Relaxed structures: MgZnO2

In strained MgZnO2, one Zn atom in 9 was replaced by Li or Ag. All runs used one cell of 36 atoms, in which the atoms and the lattice normal to the strained plane relaxed.

Li substituting for Zn in MgZnO2 (P3m1), under +0.8% of biaxial strain in the (0001) plane, 1 in 9, spin-polarized, relaxed in PBE (VASP):
{"group": "R3m", "cell": {"a": 9.979, "c": 15.399}, "sites": [["Li", "3a", 0, 0, 0.1697], ["Mg", "9b", 0.1099, 0.2198, 0.3285], ["Mg", "9b", 0.1108, 0.2216, 0.9992], ["Mg", "9b", 0.111, 0.2219, 0.6625], ["O", "3a", 0, 0, 0.2988], ["O", "3a", 0, 0, 0.6278], ["O", "3a", 0, 0, 0.9631], ["O", "9b", 0.1082, 0.5541, 0.7952], ["O", "9b", 0.1091, 0.5545, 0.1276], ["O", "9b", 0.1108, 0.2215, 0.7936], ["O", "18c", 0.0009, 0.3339, 0.6297], ["Zn", "3a", 0, 0, 0.4963], ["Zn", "3a", 0, 0, 0.8336], ["Zn", "18c", 0.0007, 0.331, 0.1659]]}

Ag substituting for Zn in MgZnO2 (P3m1), under +0.8% of biaxial strain in the (0001) plane, 1 in 9, spin-polarized, relaxed in PBE (VASP):
{"group": "R3m", "cell": {"a": 9.979, "c": 15.704}, "sites": [["Ag", "3a", 0, 0, 0.1663], ["Mg", "9b", 0.1092, 0.5546, 0.6616], ["Mg", "9b", 0.1099, 0.555, 0.0009], ["Mg", "9b", 0.1109, 0.2218, 0.6639], ["O", "3a", 0, 0, 0.311], ["O", "3a", 0, 0, 0.6287], ["O", "3a", 0, 0, 0.9613], ["O", "9b", 0.0888, 0.5444, 0.7877], ["O", "9b", 0.1091, 0.5545, 0.129], ["O", "9b", 0.1108, 0.5554, 0.4596], ["O", "18c", 0.0014, 0.3339, 0.2952], ["Zn", "3a", 0, 0, 0.4987], ["Zn", "3a", 0, 0, 0.8324], ["Zn", "18c", 0.0012, 0.3337, 0.5008]]}
